Relaxed structures: Mg3Zn3Se4Te2

In Mg3Zn3Se4Te2, every Zn atom was replaced by Mn or Hg. Each began in the structure of Mg3Zn3Se4Te2, and the atoms and the lattice relaxed within its symmetry.

Mg3Zn3Se4Te2 (P3m1), relaxed in r2SCAN+rVV10:
{"group": "P3m1", "cell": {"a": 4.202, "c": 20.589}, "sites": [["Mg", "1a", 0, 0, 0.5092], ["Mg", "1b", "1/3", "2/3", 0.1689], ["Mg", "1b", "1/3", "2/3", 0.675], ["Se", "1a", 0, 0, 0.8683], ["Se", "1b", "1/3", "2/3", 0.55], ["Se", "1c", "2/3", "1/3", 0.2084], ["Se", "1c", "2/3", "1/3", 0.7149], ["Te", "1a", 0, 0, 0.3736], ["Te", "1b", "1/3", "2/3", 0.0332], ["Zn", "1a", 0, 0, 0.987], ["Zn", "1c", "2/3", "1/3", 0.3273], ["Zn", "1c", "2/3", "1/3", 0.8343]]}

Mg3Mn3Se4Te2 (P3m1), spin-polarized, not the ground state, relaxed in PBEsol:
{"group": "P3m1", "cell": {"a": 4.257, "c": 20.871}, "sites": [["Mg", "1a", 0, 0, 0.5118], ["Mg", "1b", "1/3", "2/3", 0.1699], ["Mg", "1b", "1/3", "2/3", 0.6737], ["Mn", "1a", 0, 0, 0.9856], ["Mn", "1c", "2/3", "1/3", 0.3269], ["Mn", "1c", "2/3", "1/3", 0.8323], ["Se", "1a", 0, 0, 0.8659], ["Se", "1b", "1/3", "2/3", 0.5501], ["Se", "1c", "2/3", "1/3", 0.2081], ["Se", "1c", "2/3", "1/3", 0.712], ["Te", "1a", 0, 0, 0.3776], ["Te", "1b", "1/3", "2/3", 0.0361]]}

Mg3Mn3Se4Te2 (P3m1), spin-polarized, not the ground state, relaxed in r2SCAN+rVV10:
{"group": "P3m1", "cell": {"a": 4.282, "c": 21.027}, "sites": [["Mg", "1a", 0, 0, 0.5121], ["Mg", "1b", "1/3", "2/3", 0.171], ["Mg", "1b", "1/3", "2/3", 0.6719], ["Mn", "1a", 0, 0, 0.9866], ["Mn", "1c", "2/3", "1/3", 0.3278], ["Mn", "1c", "2/3", "1/3", 0.8302], ["Se", "1a", 0, 0, 0.8658], ["Se", "1b", "1/3", "2/3", 0.5496], ["Se", "1c", "2/3", "1/3", 0.2077], ["Se", "1c", "2/3", "1/3", 0.7093], ["Te", "1a", 0, 0, 0.3795], ["Te", "1b", "1/3", "2/3", 0.0384]]}

Mg3Hg3Se4Te2 (P3m1), relaxed in r2SCAN:
{"group": "P3m1", "cell": {"a": 4.397, "c": 21.474}, "sites": [["Hg", "1a", 0, 0, 0.9905], ["Hg", "1c", "2/3", "1/3", 0.3302], ["Hg", "1c", "2/3", "1/3", 0.8262], ["Mg", "1a", 0, 0, 0.5143], ["Mg", "1b", "1/3", "2/3", 0.1747], ["Mg", "1b", "1/3", "2/3", 0.6682], ["Se", "1a", 0, 0, 0.8666], ["Se", "1b", "1/3", "2/3", 0.5473], ["Se", "1c", "2/3", "1/3", 0.2053], ["Se", "1c", "2/3", "1/3", 0.7001], ["Te", "1a", 0, 0, 0.3832], ["Te", "1b", "1/3", "2/3", 0.0434]]}

Mg3Hg3Se4Te2 (P3m1), relaxed in PBEsol:
{"group": "P3m1", "cell": {"a": 4.381, "c": 21.278}, "sites": [["Hg", "1a", 0, 0, 0.9905], ["Hg", "1c", "2/3", "1/3", 0.3301], ["Hg", "1c", "2/3", "1/3", 0.8269], ["Mg", "1a", 0, 0, 0.5142], ["Mg", "1b", "1/3", "2/3", 0.1748], ["Mg", "1b", "1/3", "2/3", 0.6688], ["Se", "1a", 0, 0, 0.8665], ["Se", "1b", "1/3", "2/3", 0.547], ["Se", "1c", "2/3", "1/3", 0.2053], ["Se", "1c", "2/3", "1/3", 0.7007], ["Te", "1a", 0, 0, 0.3824], ["Te", "1b", "1/3", "2/3", 0.0427]]}

Mg3Hg3Se4Te2 (P3m1), relaxed in r2SCAN+rVV10:
{"group": "P3m1", "cell": {"a": 4.375, "c": 21.357}, "sites": [["Hg", "1a", 0, 0, 0.9903], ["Hg", "1c", "2/3", "1/3", 0.3299], ["Hg", "1c", "2/3", "1/3", 0.8264], ["Mg", "1a", 0, 0, 0.5144], ["Mg", "1b", "1/3", "2/3", 0.1748], ["Mg", "1b", "1/3", "2/3", 0.6685], ["Se", "1a", 0, 0, 0.8665], ["Se", "1b", "1/3", "2/3", 0.5473], ["Se", "1c", "2/3", "1/3", 0.2051], ["Se", "1c", "2/3", "1/3", 0.7003], ["Te", "1a", 0, 0, 0.3832], ["Te", "1b", "1/3", "2/3", 0.0434]]}

Mg3Mn3Se4Te2 (P3m1), held on the lattice of Mg3Zn3Se4Te2, spin-polarized, relaxed in r2SCAN:
{"group": "P3m1", "cell": {"a": 4.22, "c": 20.671}, "sites": [["Mg", "1a", 0, 0, 0.5126], ["Mg", "1b", "1/3", "2/3", 0.1715], ["Mg", "1b", "1/3", "2/3", 0.6719], ["Mn", "1a", 0, 0, 0.9864], ["Mn", "1c", "2/3", "1/3", 0.3277], ["Mn", "1c", "2/3", "1/3", 0.83], ["Se", "1a", 0, 0, 0.8652], ["Se", "1b", "1/3", "2/3", 0.5495], ["Se", "1c", "2/3", "1/3", 0.2074], ["Se", "1c", "2/3", "1/3", 0.7086], ["Te", "1a", 0, 0, 0.3802], ["Te", "1b", "1/3", "2/3", 0.039]]}

Mg3Mn3Se4Te2 (P3m1), held on the lattice of Mg3Zn3Se4Te2, spin-polarized, relaxed in PBEsol:
{"group": "P3m1", "cell": {"a": 4.2, "c": 20.588}, "sites": [["Mg", "1a", 0, 0, 0.5124], ["Mg", "1b", "1/3", "2/3", 0.1697], ["Mg", "1b", "1/3", "2/3", 0.6741], ["Mn", "1a", 0, 0, 0.9851], ["Mn", "1c", "2/3", "1/3", 0.3268], ["Mn", "1c", "2/3", "1/3", 0.8325], ["Se", "1a", 0, 0, 0.8653], ["Se", "1b", "1/3", "2/3", 0.5501], ["Se", "1c", "2/3", "1/3", 0.2078], ["Se", "1c", "2/3", "1/3", 0.7118], ["Te", "1a", 0, 0, 0.3782], ["Te", "1b", "1/3", "2/3", 0.0361]]}

Mg3Mn3Se4Te2 (P3m1), held on the lattice of Mg3Zn3Se4Te2, spin-polarized, relaxed in r2SCAN+rVV10:
{"group": "P3m1", "cell": {"a": 4.202, "c": 20.587}, "sites": [["Mg", "1a", 0, 0, 0.5127], ["Mg", "1b", "1/3", "2/3", 0.1715], ["Mg", "1b", "1/3", "2/3", 0.672], ["Mn", "1a", 0, 0, 0.9863], ["Mn", "1c", "2/3", "1/3", 0.3276], ["Mn", "1c", "2/3", "1/3", 0.8301], ["Se", "1a", 0, 0, 0.8651], ["Se", "1b", "1/3", "2/3", 0.5495], ["Se", "1c", "2/3", "1/3", 0.2072], ["Se", "1c", "2/3", "1/3", 0.7087], ["Te", "1a", 0, 0, 0.3803], ["Te", "1b", "1/3", "2/3", 0.039]]}
